Relaxed structures: ZnSnPSb

In ZnSnPSb, a fraction x of the Sb atoms was replaced by Bi. Every composition used one cell of 8 atoms with 2 of these sites, and the atoms and the lattice relaxed.

ZnSnPSb (Cc), relaxed in PBEsol (VASP):
{"group": "Cc", "cell": {"a": 8.422, "b": 8.423, "c": 7.258, "beta": 125.29}, "sites": [["P", "4a", 0.3421, 0.1351, 0.2508], ["Sb", "4a", 0.3685, 0.3919, 0.749], ["Sn", "4a", 0.4613, 0.1119, 0.9996], ["Zn", "4a", 0.4998, 0.3496, 0.5006]]}

ZnSnPSb (Cc), relaxed in rMS-RPBEl (VASP):
{"group": "Cc", "cell": {"a": 8.518, "b": 8.517, "c": 7.341, "beta": 125.34}, "sites": [["P", "4a", 0.3428, 0.133, 0.2497], ["Sb", "4a", 0.3688, 0.3914, 0.7503], ["Sn", "4a", 0.4633, 0.1126, 0.0004], ["Zn", "4a", 0.4969, 0.3493, 0.4997]]}

ZnSnPSb (Cc), relaxed in B1WC (VASP):
{"group": "Cc", "cell": {"a": 8.391, "b": 8.402, "c": 7.214, "beta": 125.23}, "sites": [["P", "4a", 0.3436, 0.1339, 0.2508], ["Sb", "4a", 0.3671, 0.3901, 0.7493], ["Sn", "4a", 0.4617, 0.1116, 0.9995], ["Zn", "4a", 0.4993, 0.3506, 0.5006]]}

Zn2Sn2P2BiSb (P1), relaxed in rMS-RPBEl (VASP):
8
Lattice="4.3014 -4.313 -0.0044 4.2813 4.293 0.0039 -4.2599 0.0158 6.0131" pbc="T T T"
Zn 4.236 -2.979 0.053
P 4.588 -1.121 1.499
Sb 0.103 -0.92 1.503
Zn 2.188 2.922 2.949
Sn 2.508 -0.961 3.016
Bi -2.104 0.9 4.517
P 2.456 1.148 4.504
Sn 0.369 1.001 6.007

Zn2Sn2P2BiSb (P1), relaxed in r2SCAN (GPAW):
8
Lattice="4.2669 -4.2713 -0.0117 4.2493 4.2537 -0.0054 -4.2385 0.0131 5.9896" pbc="T T T"
Zn 4.2 -2.964 0.046
P 4.545 -1.125 1.487
Sb 0.102 -0.929 1.493
Zn 2.17 2.916 2.918
Sn 2.486 -0.937 3
Bi -2.102 0.902 4.5
P 2.425 1.155 4.476
Sn 0.361 0.97 5.975

Zn2Sn2P2BiSb (P1), relaxed in B1WC (VASP):
8
Lattice="4.231 -4.2383 -0.0059 4.2142 4.2215 -0.0021 -4.1969 0.011 5.9247" pbc="T T T"
Zn 4.169 -2.933 0.053
P 4.505 -1.1 1.482
Sb 0.107 -0.922 1.475
Zn 2.164 2.883 2.888
Sn 2.469 -0.935 2.973
Bi -2.082 0.893 4.449
P 2.403 1.133 4.438
Sn 0.359 0.963 5.912

Zn2Sn2P2BiSb (P1), relaxed in HSE06 (VASP):
8
Lattice="4.2726 -4.2812 -0.0103 4.254 4.2626 -0.0052 -4.2426 0.0127 5.997" pbc="T T T"
Zn 4.217 -2.967 0.051
P 4.532 -1.098 1.497
Sb 0.117 -0.949 1.489
Zn 2.186 2.917 2.921
Sn 2.487 -0.942 3.004
Bi -2.094 0.919 4.5
P 2.408 1.131 4.489
Sn 0.356 0.971 5.979

ZnSnPBi (Cc), relaxed in rMS-RPBEl (VASP):
{"group": "Cc", "cell": {"a": 8.651, "b": 8.689, "c": 7.4, "beta": 125.29}, "sites": [["Bi", "4a", 0.3685, 0.3988, 0.7493], ["P", "4a", 0.3405, 0.1284, 0.2502], ["Sn", "4a", 0.4582, 0.1151, 0.9994], ["Zn", "4a", 0.0046, 0.1664, 0.0011]]}

ZnSnPBi (Cc), relaxed in r2SCAN (GPAW):
{"group": "Cc", "cell": {"a": 8.591, "b": 8.614, "c": 7.379, "beta": 125.42}, "sites": [["Bi", "4a", 0.368, 0.3962, 0.7488], ["P", "4a", 0.3415, 0.1318, 0.2505], ["Sn", "4a", 0.4562, 0.1118, 0.998], ["Zn", "4a", 0.0059, 0.1626, 0.0027]]}

ZnSnPBi (Cc), relaxed in HSE06 (VASP):
{"group": "Cc", "cell": {"a": 8.593, "b": 8.623, "c": 7.396, "beta": 125.42}, "sites": [["Bi", "4a", 0.367, 0.3946, 0.7494], ["P", "4a", 0.3433, 0.128, 0.25], ["Sn", "4a", 0.4567, 0.1126, 0.9989], ["Zn", "4a", 0.0047, 0.163, 0.0018]]}
